Relaxed structures: LaNiBN

In LaNiBN, one Ni atom in 8 was replaced by Al, Cu or Zn. All runs used one cell of 32 atoms, in which the atoms and the lattice relaxed.

LaNiBN (P4/nmm), relaxed in LDA (VASP):
{"group": "P4/nmm", "origin": 2, "cell": {"a": 3.7, "c": 7.231}, "sites": [["B", "2c", 0.25, 0.25, 0.6358], ["La", "2c", 0.25, 0.25, 0.1779], ["N", "2c", 0.25, 0.25, 0.8345], ["Ni", "2b", 0.25, 0.75, 0.5]]}

LaNiBN (P4/nmm), relaxed in r2SCAN (VASP):
{"group": "P4/nmm", "origin": 2, "cell": {"a": 3.744, "c": 7.397}, "sites": [["B", "2c", 0.25, 0.25, 0.6396], ["La", "2c", 0.25, 0.25, 0.1778], ["N", "2c", 0.25, 0.25, 0.8355], ["Ni", "2b", 0.25, 0.75, 0.5]]}

Al substituting for Ni in LaNiBN (P4/nmm), 1 in 8, relaxed in LDA (VASP):
{"group": "I-4m2", "cell": {"a": 7.358, "c": 14.841}, "sites": [["Al", "2c", 0, 0.5, 0.25], ["B", "8i", 0, 0.2462, 0.3263], ["B", "8i", 0, 0.2476, 0.8188], ["La", "8i", 0, 0.2492, 0.5889], ["La", "8i", 0, 0.251, 0.0859], ["N", "8i", 0, 0.2445, 0.4235], ["N", "8i", 0, 0.2481, 0.9162], ["Ni", "2d", 0, 0.5, 0.75], ["Ni", "4e", 0, 0, 0.2513], ["Ni", "8h", 0.249, 0.251, 0.75]]}

Cu substituting for Ni in LaNiBN (P4/nmm), 1 in 8, relaxed in LDA (VASP):
{"group": "I-4m2", "cell": {"a": 7.416, "c": 14.473}, "sites": [["B", "8i", 0, 0.2435, 0.3187], ["B", "8i", 0, 0.251, 0.8182], ["Cu", "2c", 0, 0.5, 0.25], ["La", "8i", 0, 0.2493, 0.089], ["La", "8i", 0, 0.2503, 0.5888], ["N", "8i", 0, 0.2495, 0.9177], ["N", "8i", 0, 0.2505, 0.4176], ["Ni", "2d", 0, 0.5, 0.75], ["Ni", "4e", 0, 0, 0.2497], ["Ni", "8h", 0.2487, 0.2513, 0.75]]}

Zn substituting for Ni in LaNiBN (P4/nmm), 1 in 8, relaxed in LDA (VASP):
{"group": "I-4m2", "cell": {"a": 7.372, "c": 14.74}, "sites": [["B", "8i", 0, 0.2459, 0.3242], ["B", "8i", 0, 0.2491, 0.8189], ["La", "8i", 0, 0.2499, 0.5887], ["La", "8i", 0, 0.2506, 0.0872], ["N", "8i", 0, 0.2458, 0.4216], ["N", "8i", 0, 0.2481, 0.9168], ["Ni", "2d", 0, 0.5, 0.75], ["Ni", "4e", 0, 0, 0.2509], ["Ni", "8h", 0.2482, 0.2518, 0.75], ["Zn", "2c", 0, 0.5, 0.25]]}

Zn substituting for Ni in LaNiBN (P4/nmm), 1 in 8, relaxed in r2SCAN (VASP):
{"group": "I-4m2", "cell": {"a": 7.467, "c": 15.055}, "sites": [["B", "8i", 0, 0.2467, 0.3264], ["B", "8i", 0, 0.2478, 0.82], ["La", "8i", 0, 0.2499, 0.589], ["La", "8i", 0, 0.2504, 0.087], ["N", "8i", 0, 0.2466, 0.4224], ["N", "8i", 0, 0.2488, 0.9167], ["Ni", "2d", 0, 0.5, 0.75], ["Ni", "4e", 0, 0, 0.2515], ["Ni", "8h", 0.2482, 0.2518, 0.75], ["Zn", "2c", 0, 0.5, 0.25]]}
